Relaxed structures: Cu2ZnSnS4

A uniaxial stress strained Cu2ZnSnS4 along [110]. Positive strain is tensile. The atoms and the rest of the lattice relaxed, so that the only stress is the imposed one.

Cu2ZnSnS4 (I-4), relaxed in SG4 (VASP):
{"group": "I-4", "cell": {"a": 5.369, "c": 10.748}, "sites": [["Cu", "2a", 0, 0, 0], ["Cu", "2d", 0, 0.5, 0.75], ["S", "8g", 0.2323, 0.7409, 0.8797], ["Sn", "2c", 0, 0.5, 0.25], ["Zn", "2b", 0, 0, 0.5]]}

Cu2ZnSnS4 (I-4), relaxed in vdW-DF2 (SIESTA):
{"group": "I-4", "cell": {"a": 5.694, "c": 11.342}, "sites": [["Cu", "2a", 0, 0, 0], ["Cu", "2d", 0, 0.5, 0.75], ["S", "8g", 0.2358, 0.741, 0.8797], ["Sn", "2c", 0, 0.5, 0.25], ["Zn", "2b", 0, 0, 0.5]]}

Cu2ZnSnS4 (I-4), -1.2% uniaxial strain along [110], relaxed in HSE06 (VASP):
{"group": "C2", "cell": {"a": 7.614, "b": 10.948, "c": 5.416, "beta": 134.66}, "sites": [["Cu", "2a", 0, 0.0008, 0], ["Cu", "2b", 0, 0.7506, 0.5], ["S", "4c", 0.2414, 0.8772, 0.9866], ["S", "4c", 0.2449, 0.6216, 0.5037], ["Sn", "2b", 0, 0.2505, 0.5], ["Zn", "2a", 0, 0.5006, 0]]}

Cu2ZnSnS4 (I-4), -1.2% uniaxial strain along [110], relaxed in PBEsol (VASP):
{"group": "C2", "cell": {"a": 7.512, "b": 10.843, "c": 5.344, "beta": 134.65}, "sites": [["Cu", "2a", 0, 0.0007, 0], ["Cu", "2b", 0, 0.7506, 0.5], ["S", "4c", 0.2317, 0.8791, 0.9723], ["S", "4c", 0.2406, 0.6196, 0.5088], ["Sn", "2b", 0, 0.2506, 0.5], ["Zn", "2a", 0, 0.5007, 0]]}

Cu2ZnSnS4 (I-4), -1.2% uniaxial strain along [110], relaxed in r2SCAN (VASP):
{"group": "C2", "cell": {"a": 7.562, "b": 10.903, "c": 5.379, "beta": 134.65}, "sites": [["Cu", "2a", 0, 0.0006, 0], ["Cu", "2b", 0, 0.7505, 0.5], ["S", "4c", 0.2355, 0.8784, 0.9776], ["S", "4c", 0.2422, 0.6204, 0.5066], ["Sn", "2b", 0, 0.2506, 0.5], ["Zn", "2a", 0, 0.5007, 0]]}

Cu2ZnSnS4 (I-4), -1.2% uniaxial strain along [110], relaxed in SG4 (VASP):
{"group": "C2", "cell": {"a": 7.502, "b": 10.833, "c": 5.337, "beta": 134.65}, "sites": [["Cu", "2a", 0, 0.0008, 0], ["Cu", "2b", 0, 0.7506, 0.5], ["S", "4c", 0.2319, 0.879, 0.9727], ["S", "4c", 0.2408, 0.6197, 0.5088], ["Sn", "2b", 0, 0.2506, 0.5], ["Zn", "2a", 0, 0.5007, 0]]}

Cu2ZnSnS4 (I-4), -1.2% uniaxial strain along [110], relaxed in vdW-DF2 (SIESTA):
{"group": "C2", "cell": {"a": 7.957, "b": 11.419, "c": 5.66, "beta": 134.66}, "sites": [["Cu", "2a", 0, 0.0006, 0], ["Cu", "2b", 0, 0.7504, 0.5], ["S", "4c", 0.2353, 0.8791, 0.9762], ["S", "4c", 0.2409, 0.6198, 0.5053], ["Sn", "2b", 0, 0.2506, 0.5], ["Zn", "2a", 0, 0.5006, 0]]}

Cu2ZnSnS4 (I-4), -2.4% uniaxial strain along [110], relaxed in HSE06 (VASP):
{"group": "C2", "cell": {"a": 7.522, "b": 11.029, "c": 5.383, "beta": 134.31}, "sites": [["Cu", "2a", 0, 0.0016, 0], ["Cu", "2b", 0, 0.7513, 0.5], ["S", "4c", 0.241, 0.8765, 0.9863], ["S", "4c", 0.2444, 0.621, 0.5037], ["Sn", "2b", 0, 0.2509, 0.5], ["Zn", "2a", 0, 0.5012, 0]]}

Cu2ZnSnS4 (I-4), -2.4% uniaxial strain along [110], relaxed in PBEsol (VASP):
{"group": "C2", "cell": {"a": 7.42, "b": 10.925, "c": 5.312, "beta": 134.28}, "sites": [["Cu", "2a", 0, 0.0015, 0], ["Cu", "2b", 0, 0.7513, 0.5], ["S", "4c", 0.2314, 0.8783, 0.9718], ["S", "4c", 0.2405, 0.619, 0.509], ["Sn", "2b", 0, 0.2513, 0.5], ["Zn", "2a", 0, 0.5014, 0]]}

Cu2ZnSnS4 (I-4), -2.4% uniaxial strain along [110], relaxed in r2SCAN (VASP):
{"group": "C2", "cell": {"a": 7.471, "b": 10.984, "c": 5.347, "beta": 134.3}, "sites": [["Cu", "2a", 0, 0.0014, 0], ["Cu", "2b", 0, 0.7513, 0.5], ["S", "4c", 0.2351, 0.8777, 0.9771], ["S", "4c", 0.242, 0.6197, 0.5068], ["Sn", "2b", 0, 0.2512, 0.5], ["Zn", "2a", 0, 0.5014, 0]]}

Cu2ZnSnS4 (I-4), -2.4% uniaxial strain along [110], relaxed in SG4 (VASP):
{"group": "C2", "cell": {"a": 7.411, "b": 10.915, "c": 5.305, "beta": 134.28}, "sites": [["Cu", "2a", 0, 0.0015, 0], ["Cu", "2b", 0, 0.7513, 0.5], ["S", "4c", 0.2316, 0.8782, 0.9722], ["S", "4c", 0.2407, 0.619, 0.5089], ["Sn", "2b", 0, 0.2513, 0.5], ["Zn", "2a", 0, 0.5014, 0]]}

Cu2ZnSnS4 (I-4), -2.4% uniaxial strain along [110], relaxed in vdW-DF2 (SIESTA):
{"group": "C2", "cell": {"a": 7.86, "b": 11.5, "c": 5.626, "beta": 134.31}, "sites": [["Cu", "2a", 0, 0.0013, 0], ["Cu", "2b", 0, 0.751, 0.5], ["S", "4c", 0.2348, 0.8785, 0.9756], ["S", "4c", 0.2407, 0.6194, 0.5054], ["Sn", "2b", 0, 0.2511, 0.5], ["Zn", "2a", 0, 0.501, 0]]}

Cu2ZnSnS4 (I-4), -3.6% uniaxial strain along [110], relaxed in HSE06 (VASP):
{"group": "C2", "cell": {"a": 7.429, "b": 11.109, "c": 5.351, "beta": 133.95}, "sites": [["Cu", "2a", 0, 0.0026, 0], ["Cu", "2b", 0, 0.752, 0.5], ["S", "4c", 0.2406, 0.8758, 0.986], ["S", "4c", 0.2439, 0.6204, 0.5037], ["Sn", "2b", 0, 0.2513, 0.5], ["Zn", "2a", 0, 0.5017, 0]]}

Cu2ZnSnS4 (I-4), -3.6% uniaxial strain along [110], relaxed in PBEsol (VASP):
{"group": "C2", "cell": {"a": 7.329, "b": 11.004, "c": 5.28, "beta": 133.91}, "sites": [["Cu", "2a", 0, 0.0023, 0], ["Cu", "2b", 0, 0.752, 0.5], ["S", "4c", 0.231, 0.8776, 0.9713], ["S", "4c", 0.2404, 0.6183, 0.5091], ["Sn", "2b", 0, 0.2518, 0.5], ["Zn", "2a", 0, 0.502, 0]]}

Cu2ZnSnS4 (I-4), -3.6% uniaxial strain along [110], relaxed in r2SCAN (VASP):
{"group": "C2", "cell": {"a": 7.379, "b": 11.063, "c": 5.315, "beta": 133.94}, "sites": [["Cu", "2a", 0, 0.0024, 0], ["Cu", "2b", 0, 0.7521, 0.5], ["S", "4c", 0.2347, 0.8769, 0.9767], ["S", "4c", 0.2416, 0.6191, 0.5067], ["Sn", "2b", 0, 0.2516, 0.5], ["Zn", "2a", 0, 0.5018, 0]]}

Cu2ZnSnS4 (I-4), -3.6% uniaxial strain along [110], relaxed in SG4 (VASP):
{"group": "C2", "cell": {"a": 7.32, "b": 10.995, "c": 5.274, "beta": 133.91}, "sites": [["Cu", "2a", 0, 0.0024, 0], ["Cu", "2b", 0, 0.752, 0.5], ["S", "4c", 0.2313, 0.8774, 0.9718], ["S", "4c", 0.2406, 0.6184, 0.509], ["Sn", "2b", 0, 0.2519, 0.5], ["Zn", "2a", 0, 0.5021, 0]]}

Cu2ZnSnS4 (I-4), -3.6% uniaxial strain along [110], relaxed in vdW-DF2 (SIESTA):
{"group": "C2", "cell": {"a": 7.763, "b": 11.579, "c": 5.592, "beta": 133.95}, "sites": [["Cu", "2a", 0, 0.0021, 0], ["Cu", "2b", 0, 0.7516, 0.5], ["S", "4c", 0.2343, 0.8778, 0.9751], ["S", "4c", 0.2404, 0.6188, 0.5054], ["Sn", "2b", 0, 0.2515, 0.5], ["Zn", "2a", 0, 0.5014, 0]]}

Cu2ZnSnS4 (I-4), -3.6% uniaxial strain along [110], other dimensions held, relaxed in HSE06 (VASP):
{"group": "C2", "cell": {"a": 7.429, "b": 10.873, "c": 5.352, "beta": 133.95}, "sites": [["Cu", "2a", 0, 0.9973, 0], ["Cu", "2b", 0, 0.7479, 0.5], ["S", "4c", 0.2395, 0.8801, 0.496], ["S", "4c", 0.245, 0.6239, 0.9848], ["Sn", "2b", 0, 0.2486, 0.5], ["Zn", "2a", 0, 0.4982, 0]]}

Cu2ZnSnS4 (I-4), -3.6% uniaxial strain along [110], other dimensions held, relaxed in PBEsol (VASP):
{"group": "C2", "cell": {"a": 7.329, "b": 10.761, "c": 5.28, "beta": 133.95}, "sites": [["Cu", "2a", 0, 0.9977, 0], ["Cu", "2b", 0, 0.7481, 0.5], ["S", "4c", 0.2312, 0.8821, 0.4911], ["S", "4c", 0.2398, 0.6222, 0.9706], ["Sn", "2b", 0, 0.248, 0.5], ["Zn", "2a", 0, 0.4978, 0]]}

Cu2ZnSnS4 (I-4), -3.6% uniaxial strain along [110], other dimensions held, relaxed in r2SCAN (VASP):
{"group": "C2", "cell": {"a": 7.379, "b": 10.821, "c": 5.316, "beta": 133.95}, "sites": [["Cu", "2a", 0, 0.9974, 0], ["Cu", "2b", 0, 0.7479, 0.5], ["S", "4c", 0.2347, 0.8814, 0.4933], ["S", "4c", 0.2416, 0.6228, 0.9758], ["Sn", "2b", 0, 0.2482, 0.5], ["Zn", "2a", 0, 0.4981, 0]]}

Cu2ZnSnS4 (I-4), -3.6% uniaxial strain along [110], other dimensions held, relaxed in SG4 (VASP):
{"group": "C2", "cell": {"a": 7.32, "b": 10.748, "c": 5.273, "beta": 133.95}, "sites": [["Cu", "2a", 0, 0.9976, 0], ["Cu", "2b", 0, 0.7481, 0.5], ["S", "4c", 0.2315, 0.8821, 0.4912], ["S", "4c", 0.2399, 0.6223, 0.9709], ["Sn", "2b", 0, 0.2479, 0.5], ["Zn", "2a", 0, 0.4977, 0]]}

Cu2ZnSnS4 (I-4), -3.6% uniaxial strain along [110], other dimensions held, relaxed in vdW-DF2 (SIESTA):
{"group": "C2", "cell": {"a": 7.763, "b": 11.344, "c": 5.593, "beta": 133.95}, "sites": [["Cu", "2a", 0, 0.9978, 0], ["Cu", "2b", 0, 0.7485, 0.5], ["S", "4c", 0.235, 0.8815, 0.4946], ["S", "4c", 0.2406, 0.622, 0.9748], ["Sn", "2b", 0, 0.2483, 0.5], ["Zn", "2a", 0, 0.4984, 0]]}
